Relaxed structures: NbB2

Biaxial strain was applied to NbB2 in the (10-10) plane. Positive strain is tensile. The atoms and the rest of the lattice relaxed, so that the only stress is the imposed one.

NbB2 (P6/mmm), relaxed in SG4 (VASP):
{"group": "P6/mmm", "cell": {"a": 3.095, "c": 3.28}, "sites": [["B", "2d", "1/3", "2/3", 0.5], ["Nb", "1a", 0, 0, 0]]}

NbB2 (P6/mmm), relaxed in WC (Quantum ESPRESSO):
{"group": "P6/mmm", "cell": {"a": 3.095, "c": 3.299}, "sites": [["B", "2d", "1/3", "2/3", 0.5], ["Nb", "1a", 0, 0, 0]]}

NbB2 (P6/mmm), +1.2% biaxial strain in the (10-10) plane, relaxed in r2SCAN (VASP):
{"group": "Cmmm", "cell": {"a": 3.14, "b": 5.343, "c": 3.359}, "sites": [["B", "4j", 0, 0.3334, 0.5], ["Nb", "2a", 0, 0, 0]]}

NbB2 (P6/mmm), +1.2% biaxial strain in the (10-10) plane, relaxed in PBEsol (VASP):
{"group": "Cmmm", "cell": {"a": 3.134, "b": 5.332, "c": 3.324}, "sites": [["B", "4j", 0, 0.3333, 0.5], ["Nb", "2a", 0, 0, 0]]}

NbB2 (P6/mmm), +1.2% biaxial strain in the (10-10) plane, relaxed in SG4 (VASP):
{"group": "Cmmm", "cell": {"a": 3.132, "b": 5.33, "c": 3.319}, "sites": [["B", "4j", 0, 0.3333, 0.5], ["Nb", "2a", 0, 0, 0]]}

NbB2 (P6/mmm), +1.2% biaxial strain in the (10-10) plane, relaxed in HSE06 (VASP):
{"group": "Cmmm", "cell": {"a": 3.13, "b": 5.333, "c": 3.329}, "sites": [["B", "4j", 0, 0.3333, 0.5], ["Nb", "2a", 0, 0, 0]]}

NbB2 (P6/mmm), +1.2% biaxial strain in the (10-10) plane, relaxed in LDA (SIESTA):
{"group": "Cmmm", "cell": {"a": 3.121, "b": 5.31, "c": 3.306}, "sites": [["B", "4j", 0, 0.3332, 0.5], ["Nb", "2a", 0, 0, 0]]}

NbB2 (P6/mmm), +2.4% biaxial strain in the (10-10) plane, relaxed in r2SCAN (VASP):
{"group": "Cmmm", "cell": {"a": 3.178, "b": 5.313, "c": 3.398}, "sites": [["B", "4j", 0, 0.3334, 0.5], ["Nb", "2a", 0, 0, 0]]}

NbB2 (P6/mmm), +2.4% biaxial strain in the (10-10) plane, relaxed in PBEsol (VASP):
{"group": "Cmmm", "cell": {"a": 3.171, "b": 5.301, "c": 3.364}, "sites": [["B", "4j", 0, 0.3332, 0.5], ["Nb", "2a", 0, 0, 0]]}

NbB2 (P6/mmm), +2.4% biaxial strain in the (10-10) plane, relaxed in SG4 (VASP):
{"group": "Cmmm", "cell": {"a": 3.169, "b": 5.299, "c": 3.358}, "sites": [["B", "4j", 0, 0.3331, 0.5], ["Nb", "2a", 0, 0, 0]]}

NbB2 (P6/mmm), +2.4% biaxial strain in the (10-10) plane, relaxed in HSE06 (VASP):
{"group": "Cmmm", "cell": {"a": 3.168, "b": 5.306, "c": 3.369}, "sites": [["B", "4j", 0, 0.3334, 0.5], ["Nb", "2a", 0, 0, 0]]}

NbB2 (P6/mmm), +2.4% biaxial strain in the (10-10) plane, relaxed in LDA (SIESTA):
{"group": "Cmmm", "cell": {"a": 3.158, "b": 5.279, "c": 3.345}, "sites": [["B", "4j", 0, 0.3331, 0.5], ["Nb", "2a", 0, 0, 0]]}

NbB2 (P6/mmm), +3.6% biaxial strain in the (10-10) plane, relaxed in r2SCAN (VASP):
{"group": "Cmmm", "cell": {"a": 3.215, "b": 5.286, "c": 3.438}, "sites": [["B", "4j", 0, 0.3334, 0.5], ["Nb", "2a", 0, 0, 0]]}

NbB2 (P6/mmm), +3.6% biaxial strain in the (10-10) plane, relaxed in PBEsol (VASP):
{"group": "Cmmm", "cell": {"a": 3.208, "b": 5.273, "c": 3.403}, "sites": [["B", "4j", 0, 0.333, 0.5], ["Nb", "2a", 0, 0, 0]]}

NbB2 (P6/mmm), +3.6% biaxial strain in the (10-10) plane, relaxed in SG4 (VASP):
{"group": "Cmmm", "cell": {"a": 3.207, "b": 5.271, "c": 3.398}, "sites": [["B", "4j", 0, 0.333, 0.5], ["Nb", "2a", 0, 0, 0]]}

NbB2 (P6/mmm), +3.6% biaxial strain in the (10-10) plane, relaxed in WC (Quantum ESPRESSO):
{"group": "Cmmm", "cell": {"a": 3.206, "b": 5.27, "c": 3.418}, "sites": [["B", "4j", 0, 0.3332, 0.5], ["Nb", "2a", 0, 0, 0]]}

NbB2 (P6/mmm), +3.6% biaxial strain in the (10-10) plane, relaxed in HSE06 (VASP):
{"group": "Cmmm", "cell": {"a": 3.205, "b": 5.277, "c": 3.408}, "sites": [["B", "4j", 0, 0.3334, 0.5], ["Nb", "2a", 0, 0, 0]]}

NbB2 (P6/mmm), +3.6% biaxial strain in the (10-10) plane, relaxed in LDA (SIESTA):
{"group": "Cmmm", "cell": {"a": 3.195, "b": 5.251, "c": 3.384}, "sites": [["B", "4j", 0, 0.3329, 0.5], ["Nb", "2a", 0, 0, 0]]}

NbB2 (P6/mmm), +3.6% biaxial strain in the (10-10) plane, other dimensions held, relaxed in r2SCAN (VASP):
{"group": "Cmmm", "cell": {"a": 3.215, "b": 5.375, "c": 3.438}, "sites": [["B", "4j", 0, 0.3335, 0.5], ["Nb", "2a", 0, 0, 0]]}

NbB2 (P6/mmm), +3.6% biaxial strain in the (10-10) plane, other dimensions held, relaxed in PBEsol (VASP):
{"group": "Cmmm", "cell": {"a": 3.208, "b": 5.363, "c": 3.403}, "sites": [["B", "4j", 0, 0.3333, 0.5], ["Nb", "2a", 0, 0, 0]]}

NbB2 (P6/mmm), +3.6% biaxial strain in the (10-10) plane, other dimensions held, relaxed in SG4 (VASP):
{"group": "Cmmm", "cell": {"a": 3.207, "b": 5.361, "c": 3.398}, "sites": [["B", "4j", 0, 0.3333, 0.5], ["Nb", "2a", 0, 0, 0]]}

NbB2 (P6/mmm), +3.6% biaxial strain in the (10-10) plane, other dimensions held, relaxed in HSE06 (VASP):
{"group": "Cmmm", "cell": {"a": 3.205, "b": 5.358, "c": 3.408}, "sites": [["B", "4j", 0, 0.3336, 0.5], ["Nb", "2a", 0, 0, 0]]}

NbB2 (P6/mmm), +3.6% biaxial strain in the (10-10) plane, other dimensions held, relaxed in LDA (SIESTA):
{"group": "Cmmm", "cell": {"a": 3.195, "b": 5.342, "c": 3.384}, "sites": [["B", "4j", 0, 0.3332, 0.5], ["Nb", "2a", 0, 0, 0]]}
